Hexagonal Lu3Fe11C4 from first principles

The starting structure is that of Lu3Co11B4 (P6/mmm), with Co replaced by Fe, and B replaced by C.

Method
VASP relaxed the atoms and the lattice in PBE, with PBE PAW potentials (C, Fe_pv, Lu_3), a 520 eV cutoff, Gaussian smearing of 0.1 eV and 6×6×3 k-points along the computed cell's own vectors. The spins are collinear and spin–orbit coupling is left out, so no moment has an orbital part. An atom's moment is the part within a sphere round it, so the atoms' moments needn't add up to the cell's. In a test, such moments on V to Ni lay typically 0.2 to 0.4 μB from measured ordered moments.

Computing times, on virtual CPUs of a shared Intel Xeon server
Method | k-points | Work | Runs | Total CPU time
PBE (VASP) | 6×6×3 | 1 cell of 18 atoms, relaxed | 5 | 11 h
A total includes any relaxation, mostly from another method's geometry, and further runs for band edges, spin states, other properties or references, whose cells and meshes can differ.

The PBE formation energy is against the pure elements, each relaxed by the same method, and has no fitted corrections. In a test on known compounds, such values lay typically 0.05 eV per atom from measured enthalpies, and over 0.18 in one case of ten. It doesn't show whether the crystal is stable against other compounds.

Structure
The crystal is hexagonal (P6/mmm). Its 18-atom cell in extended XYZ format, in Å:
18
Lattice="5.0322 0 0 -2.5161 4.358 0 0 0 9.4821" pbc="T T T"
C 2.516 1.453 6.124
C 0 2.905 6.124
C 0 2.905 3.358
C 2.516 1.453 3.358
Fe 2.516 1.453 0
Fe 0 2.905 0
Fe 1.258 2.179 4.741
Fe 2.516 0 4.741
Fe -1.258 2.179 4.741
Fe 1.258 2.179 7.466
Fe 2.516 0 7.466
Fe -1.258 2.179 7.466
Fe 1.258 2.179 2.016
Fe 2.516 0 2.016
Fe -1.258 2.179 2.016
Lu 0 0 0
Lu 0 0 6.185
Lu 0 0 3.298

Spin moments in μB, in the same order of atoms:
PBE: −0.04 −0.04 −0.04 −0.04 2.53 2.53 0.02 0.02 0.02 1.62 1.62 1.62 1.62 1.62 1.62 −0.29 −0.13 −0.13

Results
Net spin moment of the 18-atom cell: PBE gives 13.91 μB
Formation energy: PBE gives −0.146 eV/atom
Volume: PBE gives 11.55 Å³ per atom

In PBE the state given has parallel spins, and no gap or one of under 0.1 eV. Its spins started with sizes of 3 μB on Fe. The crystal was first relaxed from a start with parallel spins, and two other patterns of signs were then tried at that geometry. Both ended with much the same moments as the first. An order that wasn't tried may lie lower. The relaxation kept the symmetry of the atoms and their starting spins. Any distortions of under 0.02 Å were then averaged out.